Relaxed structures: Ba2STe

In Ba2STe, every Ba atom was replaced by Ca or Sr. Each began in the structure of Ba2STe, and the atoms and the lattice relaxed within its symmetry.

Ba2STe (P4/mmm), relaxed in HSE06 (VASP):
{"group": "P4/mmm", "cell": {"a": 4.778, "c": 6.765}, "sites": [["Ba", "1a", 0, 0, 0], ["Ba", "1d", 0.5, 0.5, 0.5], ["S", "1c", 0.5, 0.5, 0], ["Te", "1b", 0, 0, 0.5]]}

Ba2STe (P4/mmm), relaxed in vdW-DF3-opt1 (Quantum ESPRESSO):
{"group": "P4/mmm", "cell": {"a": 4.733, "c": 6.7}, "sites": [["Ba", "1a", 0, 0, 0], ["Ba", "1d", 0.5, 0.5, 0.5], ["S", "1c", 0.5, 0.5, 0], ["Te", "1b", 0, 0, 0.5]]}

Ba2STe (P4/mmm), relaxed in r2SCAN+rVV10 (VASP):
{"group": "P4/mmm", "cell": {"a": 4.766, "c": 6.746}, "sites": [["Ba", "1a", 0, 0, 0], ["Ba", "1d", 0.5, 0.5, 0.5], ["S", "1c", 0.5, 0.5, 0], ["Te", "1b", 0, 0, 0.5]]}

Ba2STe (P4/mmm), relaxed in WC (SIESTA):
{"group": "P4/mmm", "cell": {"a": 4.722, "c": 6.685}, "sites": [["Ba", "1a", 0, 0, 0], ["Ba", "1d", 0.5, 0.5, 0.5], ["S", "1c", 0.5, 0.5, 0], ["Te", "1b", 0, 0, 0.5]]}

Ca2STe (P4/mmm), relaxed in HSE06 (VASP):
{"group": "P4/mmm", "cell": {"a": 4.301, "c": 6.083}, "sites": [["Ca", "1a", 0, 0, 0], ["Ca", "1d", 0.5, 0.5, 0.5], ["S", "1c", 0.5, 0.5, 0], ["Te", "1b", 0, 0, 0.5]]}

Ca2STe (P4/mmm), relaxed in r2SCAN (VASP):
{"group": "P4/mmm", "cell": {"a": 4.303, "c": 6.086}, "sites": [["Ca", "1a", 0, 0, 0], ["Ca", "1d", 0.5, 0.5, 0.5], ["S", "1c", 0.5, 0.5, 0], ["Te", "1b", 0, 0, 0.5]]}

Ca2STe (P4/mmm), relaxed in vdW-DF3-opt1 (Quantum ESPRESSO):
{"group": "P4/mmm", "cell": {"a": 4.247, "c": 6.008}, "sites": [["Ca", "1a", 0, 0, 0], ["Ca", "1d", 0.5, 0.5, 0.5], ["S", "1c", 0.5, 0.5, 0], ["Te", "1b", 0, 0, 0.5]]}

Ca2STe (P4/mmm), relaxed in r2SCAN+rVV10 (VASP):
{"group": "P4/mmm", "cell": {"a": 4.284, "c": 6.058}, "sites": [["Ca", "1a", 0, 0, 0], ["Ca", "1d", 0.5, 0.5, 0.5], ["S", "1c", 0.5, 0.5, 0], ["Te", "1b", 0, 0, 0.5]]}

Ca2STe (P4/mmm), relaxed in WC (SIESTA):
{"group": "P4/mmm", "cell": {"a": 4.255, "c": 6.015}, "sites": [["Ca", "1a", 0, 0, 0], ["Ca", "1d", 0.5, 0.5, 0.5], ["S", "1c", 0.5, 0.5, 0], ["Te", "1b", 0, 0, 0.5]]}

Sr2STe (P4/mmm), relaxed in HSE06 (VASP):
{"group": "P4/mmm", "cell": {"a": 4.53, "c": 6.409}, "sites": [["S", "1c", 0.5, 0.5, 0], ["Sr", "1a", 0, 0, 0], ["Sr", "1d", 0.5, 0.5, 0.5], ["Te", "1b", 0, 0, 0.5]]}

Sr2STe (P4/mmm), relaxed in vdW-DF3-opt1 (Quantum ESPRESSO):
{"group": "P4/mmm", "cell": {"a": 4.478, "c": 6.336}, "sites": [["S", "1c", 0.5, 0.5, 0], ["Sr", "1a", 0, 0, 0], ["Sr", "1d", 0.5, 0.5, 0.5], ["Te", "1b", 0, 0, 0.5]]}

Sr2STe (P4/mmm), relaxed in r2SCAN+rVV10 (VASP):
{"group": "P4/mmm", "cell": {"a": 4.517, "c": 6.39}, "sites": [["S", "1c", 0.5, 0.5, 0], ["Sr", "1a", 0, 0, 0], ["Sr", "1d", 0.5, 0.5, 0.5], ["Te", "1b", 0, 0, 0.5]]}

Sr2STe (P4/mmm), relaxed in WC (SIESTA):
{"group": "P4/mmm", "cell": {"a": 4.479, "c": 6.338}, "sites": [["S", "1c", 0.5, 0.5, 0], ["Sr", "1a", 0, 0, 0], ["Sr", "1d", 0.5, 0.5, 0.5], ["Te", "1b", 0, 0, 0.5]]}

Sr2STe (P4/mmm), held on the lattice of Ba2STe, relaxed in HSE06 (VASP):
{"group": "P4/mmm", "cell": {"a": 4.778, "c": 6.765}, "sites": [["S", "1c", 0.5, 0.5, 0], ["Sr", "1a", 0, 0, 0], ["Sr", "1d", 0.5, 0.5, 0.5], ["Te", "1b", 0, 0, 0.5]]}

Sr2STe (P4/mmm), held on the lattice of Ba2STe, relaxed in PBEsol (Quantum ESPRESSO):
{"group": "P4/mmm", "cell": {"a": 4.723, "c": 6.687}, "sites": [["S", "1c", 0.5, 0.5, 0], ["Sr", "1a", 0, 0, 0], ["Sr", "1d", 0.5, 0.5, 0.5], ["Te", "1b", 0, 0, 0.5]]}

Sr2STe (P4/mmm), held on the lattice of Ba2STe, relaxed in r2SCAN (VASP):
{"group": "P4/mmm", "cell": {"a": 4.792, "c": 6.782}, "sites": [["S", "1c", 0.5, 0.5, 0], ["Sr", "1a", 0, 0, 0], ["Sr", "1d", 0.5, 0.5, 0.5], ["Te", "1b", 0, 0, 0.5]]}

Sr2STe (P4/mmm), held on the lattice of Ba2STe, relaxed in vdW-DF3-opt1 (Quantum ESPRESSO):
{"group": "P4/mmm", "cell": {"a": 4.733, "c": 6.701}, "sites": [["S", "1c", 0.5, 0.5, 0], ["Sr", "1a", 0, 0, 0], ["Sr", "1d", 0.5, 0.5, 0.5], ["Te", "1b", 0, 0, 0.5]]}

Sr2STe (P4/mmm), held on the lattice of Ba2STe, relaxed in r2SCAN+rVV10 (VASP):
{"group": "P4/mmm", "cell": {"a": 4.766, "c": 6.747}, "sites": [["S", "1c", 0.5, 0.5, 0], ["Sr", "1a", 0, 0, 0], ["Sr", "1d", 0.5, 0.5, 0.5], ["Te", "1b", 0, 0, 0.5]]}

Sr2STe (P4/mmm), held on the lattice of Ba2STe, relaxed in WC (SIESTA):
{"group": "P4/mmm", "cell": {"a": 4.722, "c": 6.685}, "sites": [["S", "1c", 0.5, 0.5, 0], ["Sr", "1a", 0, 0, 0], ["Sr", "1d", 0.5, 0.5, 0.5], ["Te", "1b", 0, 0, 0.5]]}
